Relaxed structures: ZnMn2Te4

In ZnMn2Te4, one Zn atom in 4 was replaced by Al, Ga or Cd. All runs used one cell of 28 atoms, in which the atoms and the lattice relaxed.

ZnMn2Te4 (I41/amd), spin-polarized, relaxed in r2SCAN:
{"group": "I4_1/amd", "origin": 2, "cell": {"a": 8.146, "c": 11.557}, "sites": [["Mn", "8c", 0, 0, 0], ["Te", "16h", 0, 0.0143, 0.7576], ["Zn", "4b", 0, 0.25, 0.375]]}

ZnMn2Te4 (I41/amd), spin-polarized, relaxed in PBEsol:
{"group": "I4_1/amd", "origin": 2, "cell": {"a": 7.97, "c": 11.231}, "sites": [["Mn", "8c", 0, 0, 0], ["Te", "16h", 0, 0.0182, 0.7587], ["Zn", "4b", 0, 0.25, 0.375]]}

ZnMn2Te4 (I41/amd), spin-polarized, relaxed in HSE06:
{"group": "I4_1/amd", "origin": 2, "cell": {"a": 8.184, "c": 11.68}, "sites": [["Mn", "8c", 0, 0, 0], ["Te", "16h", 0, 0.0132, 0.7579], ["Zn", "4b", 0, 0.25, 0.375]]}

Al substituting for Zn in ZnMn2Te4 (I41/amd), 1 in 4, spin-polarized, relaxed in r2SCAN:
{"group": "P-4m2", "cell": {"a": 8.153, "c": 11.646}, "sites": [["Al", "1b", 0.5, 0.5, 0], ["Mn", "4j", 0, 0.2457, 0.1244], ["Mn", "4k", 0.2501, 0.5, 0.3768], ["Te", "4j", 0, 0.2381, 0.8826], ["Te", "4j", 0, 0.2643, 0.3662], ["Te", "4k", 0.2371, 0.5, 0.1321], ["Te", "4k", 0.2639, 0.5, 0.6175], ["Zn", "1d", 0, 0, 0.5], ["Zn", "2g", 0, 0.5, 0.7488]]}

Al substituting for Zn in ZnMn2Te4 (I41/amd), 1 in 4, spin-polarized, relaxed in PBEsol:
{"group": "P-4m2", "cell": {"a": 7.987, "c": 11.301}, "sites": [["Al", "1b", 0.5, 0.5, 0], ["Mn", "4j", 0, 0.2455, 0.1244], ["Mn", "4k", 0.25, 0.5, 0.3767], ["Te", "4j", 0, 0.234, 0.8839], ["Te", "4j", 0, 0.2676, 0.3654], ["Te", "4k", 0.2305, 0.5, 0.1342], ["Te", "4k", 0.2679, 0.5, 0.6167], ["Zn", "1d", 0, 0, 0.5], ["Zn", "2g", 0, 0.5, 0.749]]}

Al substituting for Zn in ZnMn2Te4 (I41/amd), 1 in 4, spin-polarized, relaxed in HSE06:
{"group": "P-4m2", "cell": {"a": 8.18, "c": 11.756}, "sites": [["Al", "1b", 0.5, 0.5, 0], ["Mn", "4j", 0, 0.2466, 0.1239], ["Mn", "4k", 0.2505, 0.5, 0.3764], ["Te", "4j", 0, 0.2389, 0.8828], ["Te", "4j", 0, 0.2636, 0.3654], ["Te", "4k", 0.2392, 0.5, 0.1314], ["Te", "4k", 0.2627, 0.5, 0.6171], ["Zn", "1d", 0, 0, 0.5], ["Zn", "2g", 0, 0.5, 0.749]]}

Ga substituting for Zn in ZnMn2Te4 (I41/amd), 1 in 4, spin-polarized, relaxed in r2SCAN:
{"group": "P-4m2", "cell": {"a": 8.149, "c": 11.651}, "sites": [["Ga", "1b", 0.5, 0.5, 0], ["Mn", "4j", 0, 0.2455, 0.1243], ["Mn", "4k", 0.2503, 0.5, 0.3771], ["Te", "4j", 0, 0.2382, 0.8827], ["Te", "4j", 0, 0.2644, 0.3661], ["Te", "4k", 0.2359, 0.5, 0.133], ["Te", "4k", 0.2637, 0.5, 0.6175], ["Zn", "1d", 0, 0, 0.5], ["Zn", "2g", 0, 0.5, 0.7489]]}

Ga substituting for Zn in ZnMn2Te4 (I41/amd), 1 in 4, spin-polarized, relaxed in PBEsol:
{"group": "P-4m2", "cell": {"a": 7.983, "c": 11.28}, "sites": [["Ga", "1b", 0.5, 0.5, 0], ["Mn", "4j", 0, 0.2469, 0.125], ["Mn", "4k", 0.2502, 0.5, 0.3767], ["Te", "4j", 0, 0.2328, 0.8841], ["Te", "4j", 0, 0.2681, 0.3659], ["Te", "4k", 0.228, 0.5, 0.1357], ["Te", "4k", 0.2679, 0.5, 0.6168], ["Zn", "1d", 0, 0, 0.5], ["Zn", "2g", 0, 0.5, 0.7497]]}

Ga substituting for Zn in ZnMn2Te4 (I41/amd), 1 in 4, spin-polarized, relaxed in HSE06:
{"group": "P-4m2", "cell": {"a": 8.182, "c": 11.757}, "sites": [["Ga", "1b", 0.5, 0.5, 0], ["Mn", "4j", 0, 0.2461, 0.1238], ["Mn", "4k", 0.2505, 0.5, 0.3768], ["Te", "4j", 0, 0.2391, 0.8828], ["Te", "4j", 0, 0.2637, 0.3653], ["Te", "4k", 0.2379, 0.5, 0.1323], ["Te", "4k", 0.2627, 0.5, 0.6172], ["Zn", "1d", 0, 0, 0.5], ["Zn", "2g", 0, 0.5, 0.7489]]}

Cd substituting for Zn in ZnMn2Te4 (I41/amd), 1 in 4, spin-polarized, relaxed in r2SCAN:
{"group": "P-4m2", "cell": {"a": 8.193, "c": 11.64}, "sites": [["Cd", "1b", 0.5, 0.5, 0], ["Mn", "4j", 0, 0.2454, 0.1279], ["Mn", "4k", 0.2479, 0.5, 0.3791], ["Te", "4j", 0, 0.2373, 0.8838], ["Te", "4j", 0, 0.263, 0.3703], ["Te", "4k", 0.2249, 0.5, 0.1407], ["Te", "4k", 0.2656, 0.5, 0.6185], ["Zn", "1d", 0, 0, 0.5], ["Zn", "2g", 0, 0.5, 0.7497]]}

Cd substituting for Zn in ZnMn2Te4 (I41/amd), 1 in 4, spin-polarized, relaxed in PBEsol:
{"group": "P-4m2", "cell": {"a": 8.017, "c": 11.32}, "sites": [["Cd", "1b", 0.5, 0.5, 0], ["Mn", "4j", 0, 0.2447, 0.1278], ["Mn", "4k", 0.2482, 0.5, 0.3794], ["Te", "4j", 0, 0.234, 0.8853], ["Te", "4j", 0, 0.267, 0.369], ["Te", "4k", 0.2212, 0.5, 0.1417], ["Te", "4k", 0.2697, 0.5, 0.6176], ["Zn", "1d", 0, 0, 0.5], ["Zn", "2g", 0, 0.5, 0.7495]]}

Cd substituting for Zn in ZnMn2Te4 (I41/amd), 1 in 4, spin-polarized, relaxed in HSE06:
{"group": "P-4m2", "cell": {"a": 8.227, "c": 11.76}, "sites": [["Cd", "1b", 0.5, 0.5, 0], ["Mn", "4j", 0, 0.2448, 0.1278], ["Mn", "4k", 0.2478, 0.5, 0.3791], ["Te", "4j", 0, 0.2385, 0.884], ["Te", "4j", 0, 0.262, 0.37], ["Te", "4k", 0.2259, 0.5, 0.1408], ["Te", "4k", 0.2646, 0.5, 0.6182], ["Zn", "1d", 0, 0, 0.5], ["Zn", "2g", 0, 0.5, 0.7497]]}
